Relaxed structures: Th2SbN2

Biaxial strain was applied to Th2SbN2 in the (001) plane. Positive strain is tensile. The atoms and the rest of the lattice relaxed, so that the only stress is the imposed one.

Th2SbN2 (I4/mmm), relaxed in r2SCAN:
{"group": "I4/mmm", "cell": {"a": 4.051, "c": 13.897}, "sites": [["N", "4d", 0, 0.5, 0.25], ["Sb", "2a", 0, 0, 0], ["Th", "4e", 0, 0, 0.3333]]}

Th2SbN2 (I4/mmm), relaxed in PBEsol:
{"group": "I4/mmm", "cell": {"a": 4.01, "c": 13.631}, "sites": [["N", "4d", 0, 0.5, 0.25], ["Sb", "2a", 0, 0, 0], ["Th", "4e", 0, 0, 0.3349]]}

Th2SbN2 (I4/mmm), relaxed in r2SCAN+SOC:
{"group": "I4/mmm", "cell": {"a": 4.051, "c": 13.821}, "sites": [["N", "4d", 0, 0.5, 0.25], ["Sb", "2a", 0, 0, 0], ["Th", "4e", 0, 0, 0.3336]]}

Th2SbN2 (I4/mmm), -1% biaxial strain in the (001) plane, relaxed in r2SCAN:
{"group": "I4/mmm", "cell": {"a": 4.011, "c": 14.006}, "sites": [["N", "4d", 0, 0.5, 0.25], ["Sb", "2a", 0, 0, 0], ["Th", "4e", 0, 0, 0.3339]]}

Th2SbN2 (I4/mmm), -1% biaxial strain in the (001) plane, relaxed in PBEsol:
{"group": "I4/mmm", "cell": {"a": 3.97, "c": 13.753}, "sites": [["N", "4d", 0, 0.5, 0.25], ["Sb", "2a", 0, 0, 0], ["Th", "4e", 0, 0, 0.3354]]}

Th2SbN2 (I4/mmm), -1% biaxial strain in the (001) plane, relaxed in r2SCAN+SOC:
{"group": "I4/mmm", "cell": {"a": 4.011, "c": 13.934}, "sites": [["N", "4d", 0, 0.5, 0.25], ["Sb", "2a", 0, 0, 0], ["Th", "4e", 0, 0, 0.3342]]}

Th2SbN2 (I4/mmm), -2% biaxial strain in the (001) plane, relaxed in r2SCAN:
{"group": "I4/mmm", "cell": {"a": 3.97, "c": 14.118}, "sites": [["N", "4d", 0, 0.5, 0.25], ["Sb", "2a", 0, 0, 0], ["Th", "4e", 0, 0, 0.3344]]}

Th2SbN2 (I4/mmm), -2% biaxial strain in the (001) plane, relaxed in PBEsol:
{"group": "I4/mmm", "cell": {"a": 3.93, "c": 13.877}, "sites": [["N", "4d", 0, 0.5, 0.25], ["Sb", "2a", 0, 0, 0], ["Th", "4e", 0, 0, 0.3359]]}

Th2SbN2 (I4/mmm), -2% biaxial strain in the (001) plane, relaxed in r2SCAN+SOC:
{"group": "I4/mmm", "cell": {"a": 3.97, "c": 14.049}, "sites": [["N", "4d", 0, 0.5, 0.25], ["Sb", "2a", 0, 0, 0], ["Th", "4e", 0, 0, 0.3347]]}

Th2SbN2 (I4/mmm), -3% biaxial strain in the (001) plane, relaxed in r2SCAN:
{"group": "I4/mmm", "cell": {"a": 3.93, "c": 14.232}, "sites": [["N", "4d", 0, 0.5, 0.25], ["Sb", "2a", 0, 0, 0], ["Th", "4e", 0, 0, 0.3349]]}

Th2SbN2 (I4/mmm), -3% biaxial strain in the (001) plane, relaxed in PBEsol:
{"group": "I4/mmm", "cell": {"a": 3.89, "c": 14.004}, "sites": [["N", "4d", 0, 0.5, 0.25], ["Sb", "2a", 0, 0, 0], ["Th", "4e", 0, 0, 0.3363]]}

Th2SbN2 (I4/mmm), -3% biaxial strain in the (001) plane, relaxed in r2SCAN+SOC:
{"group": "I4/mmm", "cell": {"a": 3.93, "c": 14.164}, "sites": [["N", "4d", 0, 0.5, 0.25], ["Sb", "2a", 0, 0, 0], ["Th", "4e", 0, 0, 0.3351]]}

Th2SbN2 (I4/mmm), -3% biaxial strain in the (001) plane, other dimensions held, relaxed in r2SCAN:
{"group": "I4/mmm", "cell": {"a": 3.93, "c": 13.896}, "sites": [["N", "4d", 0, 0.5, 0.25], ["Sb", "2a", 0, 0, 0], ["Th", "4e", 0, 0, 0.3363]]}

Th2SbN2 (I4/mmm), -3% biaxial strain in the (001) plane, other dimensions held, relaxed in PBEsol:
{"group": "I4/mmm", "cell": {"a": 3.89, "c": 13.631}, "sites": [["N", "4d", 0, 0.5, 0.25], ["Sb", "2a", 0, 0, 0], ["Th", "4e", 0, 0, 0.3379]]}

Th2SbN2 (I4/mmm), -3% biaxial strain in the (001) plane, other dimensions held, relaxed in r2SCAN+SOC:
{"group": "I4/mmm", "cell": {"a": 3.93, "c": 13.821}, "sites": [["N", "4d", 0, 0.5, 0.25], ["Sb", "2a", 0, 0, 0], ["Th", "4e", 0, 0, 0.3366]]}
